Computed properties of Y2TeO6 (R-3)

Y2TeO6 was derived from La2TeO6 (R-3) by replacing La by Y.

How was it computed?
The geometry is from PBEsol (VASP, 520 eV cutoff) under symmetry constraints. Single-point runs followed with r2SCAN (VASP). Values from the machine-learned potential MACE-MPA-0 follow a separate relaxation.

Computing times, on virtual CPUs of a shared server
Method | k-points | One run
PBEsol (VASP) | 5×5×5 | 1.9 min on 1 CPU
r2SCAN (VASP) | 5×5×5 | 4.5 min on 1 CPU
MACE-MPA-0 | n/a | under 1 s on 1 CPU
One run is the wall time to compute the 9-atom cell from scratch, at fixed geometry with those k-points, plus any analysis of its bands, orbitals and charges, which differs between methods.

Spin-orbit coupling is left out of the properties listed below, though the crystal holds Te.

Where are the atoms?
The crystal is trigonal, R-3 (No. 148, hexagonal axes), with a = 5.964 Å, c = 15.036 Å. Its sites are O 18f (0.2807, 0.2078, 0.0805); Te 3a (0, 0, 0); Y 6c (0, 0, 0.2046). Y has 6 O at 2.16 to 2.40 Å; Te has 6 O at 1.93 Å.

What does the calculation predict?
Band gap (eV): PBEsol gives 2.97, r2SCAN gives 3.63
Formation energy (eV/atom): PBEsol gives −2.537, MACE-MPA-0 gives −2.595
Volume per atom (Å³): PBEsol gives 17.15, MACE-MPA-0 gives 17.65
Bulk modulus (GPa): MACE-MPA-0 gives 21
Harmonic-mean electron mass (m_e): PBEsol gives 0.682

In PBEsol the gap is nearly direct; the valence edge is mainly O p; the conduction edge is mainly O p, Te s and Y d.

What is known of its stability?
At 0 K, MACE-MPA-0 finds no imaginary vibration in a supercell of 72 atoms.